Relaxed structures: AlSiO3

Films of AlSiO3 with (10-10) faces were cut to different thicknesses. Each has the bulk's composition, and bare surfaces. Indices refer to the conventional cell of the ordered crystal (P-31m). The in-plane lattice was held at the bulk's, and all atoms relaxed.

The (10-10) surface of AlSiO3 (P-31m), 4.1 Å film, relaxed in HSE06:
10
Lattice="4.7081 0 0 0 5.5896 0 0 0 15.7293" pbc="T T F"
O 1.287 1.191 6.491
O 3.421 4.399 6.491
Al 0 0 6.654
O 3.673 0.965 7.865
Si 2.106 1.645 7.865
Si 2.602 3.945 7.865
O 1.035 4.624 7.865
Al 0 0 9.076
O 1.287 1.191 9.238
O 3.421 4.399 9.238

The (10-10) surface of AlSiO3 (P-31m), 4.1 Å film, relaxed in PBEsol:
10
Lattice="4.7273 0 0 0 5.588 0 0 0 15.7293" pbc="T T F"
O 1.296 1.196 6.476
O 3.432 4.392 6.476
Al 0 0 6.646
O 3.693 0.972 7.865
Si 2.111 1.643 7.865
Si 2.617 3.945 7.865
O 1.034 4.616 7.865
Al 0 0 9.084
O 1.296 1.196 9.254
O 3.432 4.392 9.254

The (10-10) surface of AlSiO3 (P-31m), 4.1 Å film, relaxed in r2SCAN:
10
Lattice="4.7118 0 0 0 5.5869 0 0 0 15.7293" pbc="T T F"
O 1.295 1.188 6.489
O 3.416 4.399 6.489
Al 0 0 6.649
O 3.683 0.97 7.865
Si 2.113 1.646 7.865
Si 2.599 3.941 7.865
O 1.029 4.616 7.865
Al 0 0 9.08
O 1.295 1.188 9.24
O 3.416 4.399 9.24

The (10-10) surface of AlSiO3 (P-31m), 4.1 Å film, relaxed in r2SCAN+D4:
10
Lattice="4.7026 0 0 0 5.5674 0 0 0 15.7293" pbc="T T F"
O 1.294 1.188 6.487
O 3.409 4.38 6.487
Al 0 0 6.648
O 3.676 0.967 7.865
Si 2.109 1.642 7.865
Si 2.594 3.926 7.865
O 1.026 4.6 7.865
Al 0 0 9.081
O 1.294 1.188 9.242
O 3.409 4.38 9.242

The (10-10) surface of AlSiO3 (P-31m), 8.2 Å film, relaxed in HSE06:
20
Lattice="4.7081 0 0 0 5.5896 0 0 0 19.8233" pbc="T T F"
O 1.364 1.118 6.495
O 3.344 4.472 6.495
Al 0 0 6.729
Si 2.232 1.632 7.789
Si 2.476 3.958 7.789
O 3.799 1.044 7.866
O 0.909 4.546 7.866
O 1.528 1.054 9.202
O 3.18 4.536 9.202
Al 0 0 9.305
Al 2.354 0 10.518
O 3.882 1.054 10.621
O 0.826 4.536 10.621
O 1.445 1.044 11.957
Si 4.586 1.632 12.034
Si 0.122 3.958 12.034
O 3.263 4.546 11.957
Al 2.354 0 13.095
O 3.719 1.118 13.329
O 0.99 4.472 13.329

The (10-10) surface of AlSiO3 (P-31m), 8.2 Å film, relaxed in PBEsol:
20
Lattice="4.7273 0 0 0 5.588 0 0 0 19.8233" pbc="T T F"
O 1.374 1.117 6.471
O 3.353 4.471 6.471
Al 0 0 6.714
Si 2.24 1.631 7.779
Si 2.487 3.957 7.779
O 3.822 1.052 7.862
O 0.905 4.536 7.862
O 1.533 1.06 9.204
O 3.194 4.528 9.204
Al 0 0 9.301
Al 2.364 0 10.522
O 3.897 1.06 10.619
O 0.831 4.528 10.619
O 1.458 1.052 11.961
Si 4.604 1.631 12.044
Si 0.124 3.957 12.044
O 3.269 4.536 11.961
Al 2.364 0 13.109
O 3.737 1.117 13.352
O 0.99 4.471 13.352

The (10-10) surface of AlSiO3 (P-31m), 8.2 Å film, relaxed in r2SCAN:
20
Lattice="4.7118 0 0 0 5.5869 0 0 0 19.8233" pbc="T T F"
O 1.37 1.117 6.492
O 3.342 4.47 6.492
Al 0 0 6.721
Si 2.236 1.634 7.789
Si 2.475 3.953 7.789
O 3.806 1.045 7.865
O 0.906 4.542 7.865
O 1.53 1.055 9.203
O 3.182 4.532 9.203
Al 0 0 9.302
Al 2.356 0 10.521
O 3.886 1.055 10.62
O 0.826 4.532 10.62
O 1.45 1.045 11.959
Si 4.592 1.634 12.034
Si 0.12 3.953 12.034
O 3.262 4.542 11.959
Al 2.356 0 13.102
O 3.726 1.117 13.331
O 0.986 4.47 13.331

The (10-10) surface of AlSiO3 (P-31m), 8.2 Å film, relaxed in r2SCAN+D4:
20
Lattice="4.7026 0 0 0 5.5674 0 0 0 19.8233" pbc="T T F"
O 1.369 1.115 6.493
O 3.333 4.453 6.493
Al 0 0 6.723
Si 2.232 1.63 7.793
Si 2.47 3.938 7.793
O 3.801 1.043 7.869
O 0.902 4.524 7.869
O 1.527 1.055 9.206
O 3.176 4.513 9.206
Al 0 0 9.302
Al 2.351 0 10.522
O 3.878 1.055 10.617
O 0.824 4.513 10.617
O 1.45 1.043 11.955
Si 4.584 1.63 12.03
Si 0.119 3.938 12.03
O 3.253 4.524 11.955
Al 2.351 0 13.101
O 3.721 1.115 13.33
O 0.982 4.453 13.33

The (10-10) surface of AlSiO3 (P-31m), 12.3 Å film, relaxed in HSE06:
30
Lattice="4.7081 0 0 0 5.5896 0 0 0 23.9172" pbc="T T F"
O 1.368 1.117 6.507
O 3.34 4.472 6.507
Al 0 0 6.728
Si 2.234 1.63 7.806
Si 2.474 3.959 7.806
O 3.804 1.044 7.87
O 0.904 4.546 7.87
O 1.539 1.05 9.22
O 3.169 4.54 9.22
Al 0 0 9.289
Al 2.354 0 10.587
O 3.921 1.049 10.619
O 0.787 4.541 10.619
O 1.547 1.04 11.959
Si 4.707 1.632 11.959
Si 0.001 3.958 11.959
O 3.162 4.55 11.959
Al 2.354 0 13.331
O 3.921 1.049 13.298
O 0.787 4.541 13.298
Al 0 0 14.628
O 1.539 1.05 14.698
O 3.169 4.54 14.698
O 3.804 1.044 16.047
O 0.904 4.546 16.047
Si 2.234 1.63 16.111
Si 2.474 3.959 16.111
Al 0 0 17.189
O 1.368 1.117 17.41
O 3.34 4.472 17.41

The (10-10) surface of AlSiO3 (P-31m), 12.3 Å film, relaxed in PBEsol:
30
Lattice="4.7273 0 0 0 5.588 0 0 0 23.9172" pbc="T T F"
O 1.377 1.118 6.476
O 3.35 4.47 6.476
Al 0 0 6.705
Si 2.242 1.629 7.787
Si 2.485 3.959 7.787
O 3.827 1.052 7.857
O 0.9 4.536 7.857
O 1.544 1.056 9.214
O 3.183 4.532 9.214
Al 0 0 9.278
Al 2.364 0 10.581
O 3.934 1.055 10.609
O 0.793 4.533 10.609
O 1.559 1.045 11.959
Si 4.726 1.632 11.959
Si 0.001 3.956 11.959
O 3.168 4.543 11.959
Al 2.364 0 13.336
O 3.934 1.055 13.309
O 0.793 4.533 13.309
Al 0 0 14.64
O 1.544 1.056 14.703
O 3.183 4.532 14.703
O 3.827 1.052 16.06
Si 2.242 1.629 16.13
Si 2.485 3.959 16.13
O 0.9 4.536 16.06
Al 0 0 17.212
O 1.377 1.118 17.442
O 3.35 4.47 17.442

The (10-10) surface of AlSiO3 (P-31m), 12.3 Å film, relaxed in r2SCAN:
30
Lattice="4.7118 0 0 0 5.5869 0 0 0 23.9172" pbc="T T F"
O 1.374 1.117 6.503
O 3.338 4.47 6.503
Al 0 0 6.72
Si 2.238 1.632 7.804
Si 2.474 3.954 7.804
O 3.811 1.046 7.867
O 0.901 4.541 7.867
O 1.541 1.05 9.219
O 3.171 4.536 9.219
Al 0 0 9.286
Al 2.356 0 10.586
O 3.924 1.05 10.617
O 0.788 4.537 10.617
O 1.549 1.041 11.959
Si 4.711 1.634 11.959
Si 0.001 3.953 11.959
O 3.163 4.546 11.959
Al 2.356 0 13.331
O 3.924 1.05 13.3
O 0.788 4.537 13.3
Al 0 0 14.631
O 1.541 1.05 14.699
O 3.171 4.536 14.699
O 3.811 1.046 16.05
O 0.901 4.541 16.05
Si 2.238 1.632 16.113
Si 2.474 3.954 16.113
Al 0 0 17.198
O 1.374 1.117 17.415
O 3.338 4.47 17.415

The (10-10) surface of AlSiO3 (P-31m), 12.3 Å film, relaxed in r2SCAN+D4:
30
Lattice="4.7026 0 0 0 5.5674 0 0 0 23.9172" pbc="T T F"
O 1.373 1.115 6.507
O 3.33 4.453 6.507
Al 0 0 6.725
Si 2.234 1.628 7.811
Si 2.468 3.939 7.811
O 3.806 1.044 7.875
O 0.897 4.524 7.875
O 1.537 1.05 9.225
O 3.165 4.517 9.225
Al 0 0 9.29
Al 2.351 0 10.589
O 3.915 1.049 10.618
O 0.787 4.518 10.618
O 1.548 1.04 11.959
Si 4.701 1.63 11.959
Si 0.001 3.937 11.959
O 3.155 4.527 11.959
Al 2.351 0 13.329
O 3.915 1.049 13.3
O 0.787 4.518 13.3
Al 0 0 14.628
O 1.537 1.05 14.692
O 3.165 4.517 14.692
O 3.806 1.044 16.042
O 0.897 4.524 16.042
Si 2.234 1.628 16.106
Si 2.468 3.939 16.106
Al 0 0 17.193
O 1.373 1.115 17.41
O 3.33 4.453 17.41

The (10-10) surface of AlSiO3 (P-31m), 16.4 Å film, relaxed in HSE06:
40
Lattice="4.7081 0 0 0 5.5896 0 0 0 28.0112" pbc="T T F"
O 1.368 1.117 6.515
O 3.34 4.473 6.515
Al 0 0 6.738
Si 2.234 1.63 7.813
Si 2.474 3.959 7.813
O 3.804 1.045 7.879
O 0.904 4.545 7.879
O 1.538 1.049 9.227
O 3.17 4.54 9.227
Al 0 0 9.3
Al 2.354 0 10.591
O 3.922 1.049 10.631
O 0.786 4.541 10.631
O 1.549 1.042 11.963
Si 4.707 1.63 11.973
Si 0.001 3.959 11.973
O 3.159 4.548 11.963
Al 2.354 0 13.32
O 3.931 1.045 13.316
O 0.777 4.545 13.316
Al 0 0 14.691
O 1.577 1.045 14.696
O 3.131 4.545 14.696
O 3.904 1.042 16.049
Si 2.353 1.63 16.038
Si 2.355 3.959 16.038
O 0.805 4.548 16.049
Al 0 0 17.421
O 1.568 1.049 17.38
O 3.14 4.541 17.38
Al 2.354 0 18.711
O 3.892 1.049 18.784
O 0.816 4.54 18.784
O 1.45 1.045 20.132
O 3.258 4.545 20.132
Si 4.588 1.63 20.198
Si 0.12 3.959 20.198
Al 2.354 0 21.274
O 3.722 1.117 21.496
O 0.986 4.473 21.496

The (10-10) surface of AlSiO3 (P-31m), 16.4 Å film, relaxed in PBEsol:
40
Lattice="4.7273 0 0 0 5.588 0 0 0 28.0112" pbc="T T F"
O 1.377 1.117 6.475
O 3.35 4.471 6.475
Al 0 0 6.706
Si 2.242 1.629 7.786
Si 2.485 3.959 7.786
O 3.827 1.053 7.858
O 0.9 4.535 7.858
O 1.544 1.055 9.213
O 3.183 4.533 9.213
Al 0 0 9.28
Al 2.364 0 10.577
O 3.935 1.054 10.612
O 0.792 4.534 10.612
O 1.562 1.047 11.954
Si 4.727 1.631 11.965
Si 0.001 3.957 11.965
O 3.166 4.541 11.954
Al 2.364 0 13.318
O 3.944 1.05 13.318
O 0.783 4.538 13.318
Al 0 0 14.694
O 1.58 1.05 14.693
O 3.147 4.538 14.693
Si 2.363 1.631 16.046
Si 2.364 3.957 16.046
O 3.925 1.047 16.057
O 0.802 4.541 16.057
Al 0 0 17.435
O 1.571 1.054 17.399
O 3.156 4.534 17.399
Al 2.364 0 18.731
O 3.907 1.055 18.799
O 0.82 4.533 18.799
O 1.464 1.053 20.153
Si 4.606 1.629 20.225
Si 0.122 3.959 20.225
O 3.264 4.535 20.153
Al 2.364 0 21.305
O 3.741 1.117 21.536
O 0.986 4.471 21.536

The (10-10) surface of AlSiO3 (P-31m), 16.4 Å film, relaxed in r2SCAN:
40
Lattice="4.7118 0 0 0 5.5869 0 0 0 28.0112" pbc="T T F"
O 1.374 1.116 6.509
O 3.338 4.471 6.509
Al 0 0 6.727
Si 2.238 1.632 7.81
Si 2.473 3.954 7.81
O 3.811 1.046 7.875
O 0.901 4.541 7.875
O 1.541 1.05 9.224
O 3.171 4.537 9.224
Al 0 0 9.295
Al 2.356 0 10.588
O 3.925 1.05 10.627
O 0.787 4.537 10.627
O 1.552 1.043 11.961
Si 4.711 1.633 11.971
Si 0.001 3.954 11.971
O 3.16 4.544 11.961
Al 2.356 0 13.32
O 3.934 1.046 13.316
O 0.778 4.541 13.316
Al 0 0 14.691
O 1.578 1.046 14.696
O 3.134 4.541 14.696
Si 2.355 1.633 16.04
Si 2.357 3.954 16.04
O 3.907 1.043 16.05
O 0.804 4.544 16.05
Al 0 0 17.423
O 1.569 1.05 17.384
O 3.143 4.537 17.384
Al 2.356 0 18.717
O 3.897 1.05 18.787
O 0.815 4.537 18.787
O 1.455 1.046 20.136
O 3.257 4.541 20.136
Si 4.594 1.632 20.201
Si 0.117 3.954 20.201
Al 2.356 0 21.284
O 3.73 1.116 21.502
O 0.982 4.471 21.502

The (10-10) surface of AlSiO3 (P-31m), 16.4 Å film, relaxed in r2SCAN+D4:
40
Lattice="4.7026 0 0 0 5.5674 0 0 0 28.0112" pbc="T T F"
O 1.373 1.114 6.518
O 3.33 4.453 6.518
Al 0 0 6.736
Si 2.234 1.628 7.821
Si 2.468 3.939 7.821
O 3.806 1.044 7.886
O 0.897 4.523 7.886
O 1.537 1.05 9.235
O 3.165 4.517 9.235
Al 0 0 9.302
Al 2.351 0 10.595
O 3.916 1.049 10.632
O 0.786 4.519 10.632
O 1.55 1.042 11.965
Si 4.702 1.629 11.975
Si 0.001 3.938 11.975
O 3.152 4.525 11.965
Al 2.351 0 13.321
O 3.925 1.045 13.319
O 0.778 4.522 13.319
Al 0 0 14.69
O 1.574 1.045 14.693
O 3.129 4.522 14.693
O 3.902 1.042 16.046
Si 2.351 1.629 16.036
Si 2.352 3.938 16.036
O 0.801 4.525 16.046
Al 0 0 17.416
O 1.565 1.049 17.38
O 3.138 4.519 17.38
Al 2.351 0 18.709
O 3.889 1.05 18.777
O 0.814 4.517 18.777
O 1.455 1.044 20.125
O 3.248 4.523 20.125
Si 4.586 1.628 20.19
Si 0.117 3.939 20.19
Al 2.351 0 21.275
O 3.724 1.114 21.494
O 0.979 4.453 21.494
